Relaxed structures: Bi2SbSe3

Biaxial strain was applied to Bi2SbSe3 in the (0001) plane. Positive strain is tensile. The atoms and the rest of the lattice relaxed, so that the only stress is the imposed one.

Bi2SbSe3 (P3m1), -1% biaxial strain in the (0001) plane, relaxed in PBE+D3(BJ) (VASP):
{"group": "P3m1", "cell": {"a": 4.14, "c": 22.719}, "sites": [["Bi", "1a", 0, 0, 0.12], ["Bi", "1b", "1/3", "2/3", 0.2883], ["Bi", "1b", "1/3", "2/3", 0.5365], ["Bi", "1c", "2/3", "1/3", 0.7156], ["Sb", "1a", 0, 0, 0.8786], ["Sb", "1c", "2/3", "1/3", 0.4612], ["Se", "1a", 0, 0, 0.3584], ["Se", "1a", 0, 0, 0.6445], ["Se", "1b", "1/3", "2/3", 0.0506], ["Se", "1b", "1/3", "2/3", 0.7981], ["Se", "1c", "2/3", "1/3", 0.2044], ["Se", "1c", "2/3", "1/3", 0.9439]]}

Bi2SbSe3 (P3m1), +1% biaxial strain in the (0001) plane, relaxed in PBE+D3(BJ) (VASP):
{"group": "P3m1", "cell": {"a": 4.223, "c": 22.196}, "sites": [["Bi", "1a", 0, 0, 0.1195], ["Bi", "1b", "1/3", "2/3", 0.2884], ["Bi", "1b", "1/3", "2/3", 0.5366], ["Bi", "1c", "2/3", "1/3", 0.7155], ["Sb", "1a", 0, 0, 0.8791], ["Sb", "1c", "2/3", "1/3", 0.4613], ["Se", "1a", 0, 0, 0.3582], ["Se", "1a", 0, 0, 0.6446], ["Se", "1b", "1/3", "2/3", 0.0505], ["Se", "1b", "1/3", "2/3", 0.798], ["Se", "1c", "2/3", "1/3", 0.2043], ["Se", "1c", "2/3", "1/3", 0.944]]}

Bi2SbSe3 (P3m1), +2% biaxial strain in the (0001) plane, relaxed in PBE+D3(BJ) (VASP):
{"group": "P3m1", "cell": {"a": 4.265, "c": 21.941}, "sites": [["Bi", "1a", 0, 0, 0.1192], ["Bi", "1b", "1/3", "2/3", 0.2884], ["Bi", "1b", "1/3", "2/3", 0.5367], ["Bi", "1c", "2/3", "1/3", 0.7156], ["Sb", "1a", 0, 0, 0.8794], ["Sb", "1c", "2/3", "1/3", 0.4615], ["Se", "1a", 0, 0, 0.358], ["Se", "1a", 0, 0, 0.6449], ["Se", "1b", "1/3", "2/3", 0.0504], ["Se", "1b", "1/3", "2/3", 0.798], ["Se", "1c", "2/3", "1/3", 0.2041], ["Se", "1c", "2/3", "1/3", 0.944]]}

Bi2SbSe3 (P3m1), +2% biaxial strain in the (0001) plane, other dimensions held, relaxed in PBE+D3(BJ) (VASP):
{"group": "P3m1", "cell": {"a": 4.265, "c": 22.458}, "sites": [["Bi", "1a", 0, 0, 0.1207], ["Bi", "1b", "1/3", "2/3", 0.2881], ["Bi", "1b", "1/3", "2/3", 0.5361], ["Bi", "1c", "2/3", "1/3", 0.7157], ["Sb", "1a", 0, 0, 0.8778], ["Sb", "1c", "2/3", "1/3", 0.4622], ["Se", "1a", 0, 0, 0.3565], ["Se", "1a", 0, 0, 0.6462], ["Se", "1b", "1/3", "2/3", 0.0531], ["Se", "1b", "1/3", "2/3", 0.7973], ["Se", "1c", "2/3", "1/3", 0.2048], ["Se", "1c", "2/3", "1/3", 0.9414]]}
